Orthorhombic Sc3Al2InN6 from first principles

Sc3Al2InN6 was derived from ScInN2 (Pmm2; itself made from ScN by substitution) by replacing 66.7% of the In by Al in an ordered pattern.

How was it computed?
VASP relaxed the cell in PBEsol, with PBE PAW potentials (N, Al, Sc_sv, In_d), a 520 eV cutoff, Gaussian smearing of 0.02 eV. A copy was also relaxed with the machine-learned potential SevenNet-l3i5.

Computing times, on virtual CPUs of a shared Intel Xeon server
Method | k-points | One run
PBEsol (VASP) | 8×6×3 | 2.7 min on 1 CPU
SevenNet-l3i5 | n/a | under 1 s on 1 CPU
One run is the wall time to compute the 12-atom cell from scratch, at fixed geometry with those k-points, plus any analysis of its bands, orbitals and charges, which differs between methods.

What does the calculation predict?
Property | PBEsol | SevenNet-l3i5
Band gap (eV) | 0.94 | n/a
Formation energy (eV/atom) | −1.366 | −1.232
Volume per atom (Å³) | 10.55 | 10.89
Bulk modulus (GPa) | 215 | n/a
Harmonic-mean electron mass (m_e) | 0.407 | n/a
Harmonic-mean hole mass (m_e) | 0.46 | n/a

In PBEsol the gap is direct; the valence edge is mainly N p; the conduction edge is mainly Sc d.

What is known of its stability?
At 0 K, PBEsol finds no imaginary vibration at the zone centre, though SevenNet-l3i5 finds it unstable, with imaginary vibration at the zone centre (down to 64i cm⁻¹). Its PBEsol energy of mixing from ScInN2 and ScAlN2 in the Pmm2 structure is +32 meV/atom.

Where are the atoms?
The crystal is orthorhombic (Pmm2). Its primitive cell in extended XYZ format, in Å:
12
Lattice="3.0806 0 0 0 4.4469 0 0 0 9.2387" pbc="T T T"
N 0 2.223 0.051
N 1.54 0 1.469
N 0 2.223 3.161
N 1.54 0 4.632
N 0 2.223 5.942
N 1.54 0 7.852
Sc 1.54 2.223 1.535
Sc 0 0 3.089
Sc 0 0 6.152
Al 0 0 0.052
Al 1.54 2.223 4.577
In 1.54 2.223 7.682